Computed properties of Ti2MoTe6 (P-6m2)

Ti2MoTe6 was built from W2MoTe6 (P-6m2) by replacing W by Ti.

Method
r2SCAN+rVV10: meta-GGA DFT (VASP), gave the structure
HSE06: hybrid DFT (VASP), at the r2SCAN+rVV10 geometry
rev-vdW-DF2: plane-wave DFT (VASP), relaxed for itself
PBE0-1/3: hybrid DFT (VASP), at the r2SCAN+rVV10 geometry

Computing times, on virtual CPUs of a shared Intel Xeon server
Method | k-points | One run
r2SCAN+rVV10 (VASP) | 10×10×2 | 6.8 min on 16 CPUs
rev-vdW-DF2 (VASP) | 10×10×2 | 5.8 min on 16 CPUs
r2SCAN (VASP) | 10×10×2 | 25 min on 2 CPUs
PBE0-1/3 (VASP) | 5×5×1 | 4.6 min on 12 CPUs
HSE06 (VASP) | 5×5×1 | 6 min on 16 CPUs
One run is the wall time to compute the 9-atom cell from scratch, at fixed geometry with those k-points, plus any analysis of its bands, orbitals and charges, which differs between methods.

The PBE0-1/3 k-mesh misses a band edge, which was reached by a step of 0.22 eV along the r2SCAN+rVV10 bands. Spin-orbit coupling is left out of the properties listed below, though the crystal holds Te. PBE0-1/3 is a global hybrid on PBE, with a third of exact exchange in place of PBE0's quarter. PBE0-1/3 typically makes a semiconductor's gap 1.1 eV too wide.

Structure
data_Ti2MoTe6
_symmetry_space_group_name_H-M 'P-6m2'
_symmetry_Int_Tables_number 187
_cell_length_a 3.679
_cell_length_b 3.679
_cell_length_c 21.552
_cell_angle_alpha 90
_cell_angle_beta 90
_cell_angle_gamma 120
loop_
_atom_site_label
_atom_site_fract_x
_atom_site_fract_y
_atom_site_fract_z
Mo1 0 0 0
Te1 0.6667 0.3333 0.0812
Te2 0 0 0.2409
Te3 0 0 0.4065
Ti1 0.6667 0.3333 0.3239

Ti has 6 Te at 2.77 to 2.78 Å.

Properties
Property | Method and value
Band gap (eV) | r2SCAN+rVV10 gives 0.00, HSE06 gives 0.23, rev-vdW-DF2 gives 0.00, PBE0-1/3 gives 1.31
Formation energy (eV/atom) | r2SCAN+rVV10 gives −0.558, rev-vdW-DF2 gives −0.466
Volume per atom (Å³) | r2SCAN+rVV10 gives 28.08, rev-vdW-DF2 gives 27.18

It has no band gap in r2SCAN+rVV10.